In2Si (Fm-3m)

This crystal was modelled from Mg2Pb (Fm-3m) by replacing Mg by In, then replacing Pb by Ge, then replacing Ge by Si.

Structure relaxed by r2SCAN in the program VASP. Relaxed separately: PBEsol (VASP), the machine-learned potential PET-OMat-S and WC (GPAW).

Computing times, on virtual CPUs of a shared Intel Xeon server
Method | k-points | One run
r2SCAN (VASP) | 10×10×10 | not given
r2SCAN (GPAW) | 10×10×10 | 2 min on 2 CPUs
PBEsol (VASP) | 10×10×10 | not given
WC (GPAW) | 10×10×10 | 37 s on 2 CPUs
SCAN (VASP) | 10×10×10 | not given
PET-OMat-S | n/a | under 1 s on 1 CPU
One run is the wall time to compute the 3-atom cell from scratch, at fixed geometry with those k-points, plus any analysis of its bands, orbitals and charges, which differs between methods.

The Fermi velocity is from interpolated bands, which at times puts it 10 to 20% too low. The density of states is a broadened average over interpolated bands, and can be 20% or more from the value at the Fermi level itself.

The crystal is cubic (Fm-3m). Its primitive cell in JSON:
{"lattice_angstrom": [[0.0, 3.3556, 3.3556], [3.3556, 0.0, 3.3556], [3.3556, 3.3556, 0.0]], "species": ["In", "In", "Si"], "fractional": [[0.75, 0.75, 0.75], [0.25, 0.25, 0.25], [0.0, 0.0, 0.0]]}

Property | r2SCAN | PBEsol | PET-OMat-S | WC
Formation energy (eV/atom) | 0.249 | 0.223 | 0.179 | 0.224
Volume per atom (Å³) | 25.19 | 24.57 | 26.02 | 24.48
Bulk modulus (GPa) | n/a | 51 | n/a | n/a
Density of states at E_F (states/eV per atom) | 0.21 | 0.21 | n/a | 0.21
Shear modulus (GPa) | n/a | 4 | n/a | n/a
Debye temperature from elasticity (K) | n/a | 101 | n/a | n/a
Highest phonon at Γ (cm⁻¹) | 170 | 179 | 149 | 179
Mean Fermi velocity (10⁵ m/s) | 9.2 | 9.2 | n/a | 9.2

It has no band gap in r2SCAN. With 14×14×14 k-points in place of 10×10×10, r2SCAN gives a density of states at E_F of 0.25 states/eV per atom.

At 0 K, r2SCAN finds no imaginary vibration at the zone centre, though PET-OMat-S finds almost no stiffness against one strain. In r2SCAN it is unstable against its elements.